Relaxed structures: MoTe2

In a sheet of MoTe2, every Te atom was replaced by S or Se. Each began in the structure of MoTe2, and the atoms and the in-plane lattice relaxed within its symmetry.

A sheet of MoTe2, relaxed in PBE (VASP):
3
Lattice="3.5529 0 0 -1.7765 3.0769 0 0 0 16.632" pbc="T T F"
Te 1.776 1.026 6.506
Mo 0 2.051 8.316
Te 1.776 1.026 10.126
